Crystal record: BiSbNb2O8 (I-4)

BiSbNb2O8 was modelled from BiVO4 (C2/c) by replacing V by Nb, then replacing 50% of the Bi by Sb in an ordered pattern.

The geometry is from r2SCAN (our DFT code, 500 eV cutoff) under symmetry constraints. Single-point runs followed with the hybrid HSE06 (our DFT code). Values from PBEsol (our DFT code) follow a separate relaxation.

Computing times, on virtual CPUs of a shared AMD EPYC server
Method | k-points | One run
r2SCAN (our DFT code) | 7×7×7 | 93 s on 1 CPU
PBEsol (our DFT code) | 7×7×7 | 66 s on 1 CPU
r2SCAN+D3(BJ)-ATM (our DFT code) | 7×7×7 | 49 s on 1 CPU
MS-B86bl (VASP) | 7×7×7 | not given
HSE06 (our DFT code) | 4×4×4 | 58 s on 2 CPUs
PBE0 (our DFT code) | 4×4×4 | 66 s on 2 CPUs
One run is the wall time to compute the 12-atom cell from scratch, at fixed geometry with those k-points, plus any analysis of its bands, orbitals and charges, which differs between methods.

A machine-learned potential finds that this structure, once disturbed, distorts and gains at least 18 meV per atom. Spin-orbit coupling is left out of the properties listed below, though the crystal holds Bi and Sb.

data_BiSbNb2O8
_symmetry_space_group_name_H-M 'I-4'
_symmetry_Int_Tables_number 82
_cell_length_a 5.283
_cell_length_b 5.283
_cell_length_c 11.216
_cell_angle_alpha 90
_cell_angle_beta 90
_cell_angle_gamma 90
loop_
_atom_site_label
_atom_site_fract_x
_atom_site_fract_y
_atom_site_fract_z
O1 0.1709 0.254 0.1602
O2 0.2447 0.1777 0.4124
Nb1 0 0 0.5
Nb2 0 0.5 0.25
Sb1 0 0 0
Bi1 0.5 0 0.25

Nb has 4 O at 1.88 Å; Bi has 8 O at 2.42 to 2.45 Å; Sb has 8 O at 2.38 to 2.42 Å.

At 0 K, r2SCAN finds it unstable, with imaginary vibration at the zone centre (down to 113i cm⁻¹).

Property | r2SCAN | HSE06 | PBEsol
Band gap (eV) | 2.46 | 3.22 | 2.12
Formation energy (eV/atom) | −2.205 | n/a | −2.110
Volume per atom (Å³) | 13.04 | n/a | 12.86
Harmonic-mean electron mass (m_e) | 0.954 | n/a | 0.905
Harmonic-mean hole mass (m_e) | 1.60 | n/a | 1.57
Long-wavelength refractive index | 2.53 | n/a | 2.67

In r2SCAN the gap is indirect; the valence edge is mainly O p and Sb s; the conduction edge is mainly Nb d.